Relaxed structures: NbReS2Te2

One point defect at a time was put into NbReS2Te2: S vacancy (next to 2 Nb and 1 Re); Te-on-S antisite (next to 1 Nb and 2 Re); Te vacancy (next to 2 Nb and 1 Re). The perfect cell has 36 atoms. Its lattice was held, and the atoms relaxed.

NbReS2Te2 (Imm2), relaxed in r2SCAN:
{"group": "Imm2", "cell": {"a": 7.064, "b": 7.62, "c": 10.36}, "sites": [["Nb", "4d", 0, 0.2062, 0.9089], ["Re", "4c", 0.1945, 0, 0.097], ["S", "4c", 0.2486, 0.5, 0.3698], ["S", "4d", 0, 0.2465, 0.1353], ["Te", "4c", 0.2404, 0, 0.3646], ["Te", "4d", 0, 0.272, 0.6244]]}

A neutral S vacancy (next to 2 Nb and 1 Re) in NbReS2Te2 (Imm2), 36-atom cell, relaxed in r2SCAN:
35
Lattice="7.6205 0 0 0 0 -10.3601 3.8102 10.5953 -5.1801" pbc="T T T"
Re 3.81 9.235 -14.567
Te 3.81 8.954 -11.809
Te 3.81 5.26 -11.68
S 7.62 5.439 -11.693
Nb 6.054 7.193 -11.265
Nb 9.187 7.193 -11.265
Re 7.62 1.372 -9.384
Re 7.62 8.391 -9.408
Re 7.62 5.672 -9.337
Te 5.924 10.541 -9.175
Te 9.317 10.541 -9.175
Te 1.744 3.524 -9.091
Te 5.876 3.524 -9.091
S 1.884 0.003 -8.994
S 5.736 0.003 -8.994
S 5.728 7.007 -8.941
S 9.513 7.007 -8.941
Te 7.62 1.717 -6.61
Te 7.62 5.345 -6.556
S 3.81 8.755 -6.551
S 3.81 1.779 -6.543
S 3.81 5.33 -6.457
Te 7.62 8.703 -6.542
Nb 5.396 10.527 -6.157
Nb 9.844 10.527 -6.157
Nb 2.242 3.547 -6.096
Nb 5.379 3.547 -6.096
Re 3.81 2.149 -4.186
Re 3.81 4.918 -4.103
Te 5.578 7.101 -3.84
Te 9.663 7.101 -3.84
S 1.94 3.525 -3.745
S 5.68 3.525 -3.745
S 7.62 1.704 -1.382
Te 3.81 1.77 -1.421

A neutral S vacancy (next to 2 Nb and 1 Re) in NbReS2Te2 (Imm2), 36-atom cell, relaxed in PBEsol:
35
Lattice="7.4399 0 0 0 0 -10.2784 3.72 10.4741 -5.1392" pbc="T T T"
Re 3.72 9.121 -14.458
Te 3.72 8.866 -11.722
Te 3.72 5.175 -11.582
S 7.44 5.323 -11.601
Nb 5.905 7.099 -11.187
Nb 8.975 7.099 -11.187
Re 7.44 1.356 -9.319
Re 7.44 5.595 -9.261
Re 7.44 8.296 -9.323
Te 5.752 10.429 -9.083
Te 9.127 10.429 -9.083
Te 1.733 3.477 -8.999
Te 5.707 3.477 -8.999
S 1.881 0.003 -8.93
S 5.559 0.003 -8.93
S 5.554 6.925 -8.863
S 9.326 6.925 -8.863
Te 7.44 1.68 -6.566
S 3.72 1.722 -6.481
Te 7.44 5.32 -6.506
S 3.72 8.616 -6.501
Te 7.44 8.578 -6.497
S 3.72 5.319 -6.397
Nb 2.185 3.513 -6.062
Nb 5.255 3.513 -6.062
Nb 5.273 10.41 -6.134
Nb 9.607 10.41 -6.134
Re 3.72 2.128 -4.141
Re 3.72 4.878 -4.064
Te 5.473 7.019 -3.809
Te 9.407 7.019 -3.809
S 1.853 3.492 -3.713
S 5.587 3.492 -3.713
S 7.44 1.732 -1.376
Te 3.72 1.79 -1.406

A neutral Te-on-S antisite (next to 1 Nb and 2 Re) in NbReS2Te2 (Imm2), 36-atom cell, relaxed in r2SCAN:
36
Lattice="7.6205 0 0 0 0 -10.3601 3.8102 10.5953 -5.1801" pbc="T T T"
Re 3.799 9.199 -14.539
Te 3.798 5.183 -11.753
Te 3.784 8.85 -11.756
S 7.601 5.257 -11.7
S 7.624 8.792 -11.711
Nb 6.031 7.036 -11.304
Nb 9.186 7.021 -11.3
Re 7.61 1.396 -9.359
Re 7.614 8.438 -9.364
Re 7.605 5.698 -9.349
Te 5.868 3.546 -9.066
Te 1.72 3.56 -9.066
S 5.757 0 -8.959
S 5.727 7.076 -8.959
S 9.491 7.065 -8.956
Te 2.172 0 -8.801
Te 7.594 1.745 -6.575
Te 7.608 5.413 -6.573
Te 7.628 8.779 -6.613
S 3.814 1.803 -6.531
S 3.791 5.338 -6.52
S 3.814 8.807 -6.53
Nb 2.221 3.56 -6.124
Nb 5.376 3.574 -6.12
Re 3.803 2.158 -4.184
Re 3.795 4.897 -4.169
Te 2.054 0 -3.947
Te 5.542 0 -3.911
Te 5.53 7.035 -3.886
Te 9.678 7.05 -3.886
S 1.917 3.519 -3.779
S 5.681 3.531 -3.776
Te 3.818 1.816 -1.433
S 7.624 1.788 -1.35
Nb 1.579 0 -1.027
Nb 6.069 0 -0.949

A neutral Te-on-S antisite (next to 1 Nb and 2 Re) in NbReS2Te2 (Imm2), 36-atom cell, relaxed in PBEsol:
36
Lattice="7.4399 0 0 0 0 -10.2784 3.72 10.4741 -5.1392" pbc="T T T"
Re 3.711 9.086 -14.43
Te 3.707 5.098 -11.656
Te 3.695 8.784 -11.672
S 7.42 5.159 -11.601
S 7.441 8.735 -11.618
Nb 8.972 6.944 -11.224
Nb 5.882 6.957 -11.226
Re 7.431 1.388 -9.291
Re 7.423 5.625 -9.27
Re 7.43 8.35 -9.29
Te 1.709 3.518 -8.985
Te 5.7 3.503 -8.986
S 5.586 0 -8.893
S 5.551 6.995 -8.882
S 9.302 6.986 -8.88
Te 2.172 0 -8.731
Te 7.45 8.661 -6.556
S 3.721 1.74 -6.479
Te 7.415 1.69 -6.533
S 3.7 5.315 -6.461
Te 7.427 5.376 -6.517
S 3.729 8.656 -6.479
Nb 2.162 3.517 -6.087
Nb 5.252 3.53 -6.085
Re 3.71 2.124 -4.15
Re 3.703 4.849 -4.131
Te 1.973 0 -3.908
Te 5.437 0 -3.87
Te 5.429 6.956 -3.845
Te 9.42 6.971 -3.847
S 1.831 3.479 -3.743
S 5.582 3.488 -3.741
Te 3.73 1.813 -1.417
S 7.449 1.818 -1.34
Nb 1.537 0 -1.034
Nb 5.931 0 -0.964

A neutral Te vacancy (next to 2 Nb and 1 Re) in NbReS2Te2 (Imm2), 36-atom cell, relaxed in r2SCAN:
35
Lattice="7.6205 0 0 0 0 -10.3601 3.8102 10.5953 -5.1801" pbc="T T T"
Re 3.81 9.192 -14.511
S 5.686 10.584 -14.158
S 9.554 10.584 -14.158
Te 3.81 9.016 -11.751
Te 3.81 5.285 -11.715
S 7.62 5.33 -11.703
S 7.62 8.886 -11.663
Nb 6.047 7.101 -11.266
Nb 9.194 7.101 -11.266
Re 7.62 1.362 -9.398
Re 7.62 5.689 -9.351
Re 7.62 8.457 -9.329
Te 1.763 3.532 -9.132
Te 5.857 3.532 -9.132
S 5.762 7.078 -8.913
S 9.479 7.078 -8.913
Te 7.62 1.668 -6.653
S 3.81 1.761 -6.601
Te 7.62 5.297 -6.563
S 3.81 5.333 -6.523
S 3.81 8.729 -6.502
Te 7.62 8.912 -6.53
Nb 2.238 3.547 -6.155
Nb 5.382 3.547 -6.155
Nb 5.314 10.524 -6.129
Nb 9.926 10.524 -6.129
Re 3.81 2.114 -4.318
Re 3.81 4.868 -4.193
Te 5.541 7.034 -3.857
Te 9.7 7.034 -3.857
Te 2.102 0.042 -3.831
Te 5.519 0.042 -3.831
S 1.971 3.456 -3.781
S 5.65 3.456 -3.781
S 7.62 1.756 -1.391

A neutral Te vacancy (next to 2 Nb and 1 Re) in NbReS2Te2 (Imm2), 36-atom cell, relaxed in PBEsol:
35
Lattice="7.4399 0 0 0 0 -10.2784 3.72 10.4741 -5.1392" pbc="T T T"
Re 3.72 9.084 -14.395
S 5.593 10.464 -14.052
S 9.287 10.464 -14.052
Te 3.72 8.915 -11.658
Te 3.72 5.169 -11.614
S 7.44 5.226 -11.609
S 7.44 8.808 -11.582
Nb 5.889 7.016 -11.194
Nb 8.991 7.016 -11.194
Re 7.44 1.356 -9.33
Re 7.44 5.63 -9.272
Re 7.44 8.361 -9.261
Te 1.739 3.504 -9.035
Te 5.701 3.504 -9.035
S 5.575 6.999 -8.847
S 9.305 6.999 -8.847
Te 7.44 1.66 -6.607
S 3.72 1.718 -6.534
Te 7.44 5.322 -6.51
Te 7.44 8.752 -6.51
S 3.72 5.321 -6.434
S 3.72 8.592 -6.444
Nb 2.17 3.517 -6.113
Nb 5.27 3.517 -6.113
Nb 5.196 10.411 -6.109
Nb 9.684 10.411 -6.109
Re 3.72 2.084 -4.261
Re 3.72 4.8 -4.123
Te 2.017 0.031 -3.815
Te 5.423 0.031 -3.815
S 1.864 3.405 -3.751
S 5.576 3.405 -3.751
Te 5.431 6.946 -3.81
Te 9.449 6.946 -3.81
S 7.44 1.782 -1.385
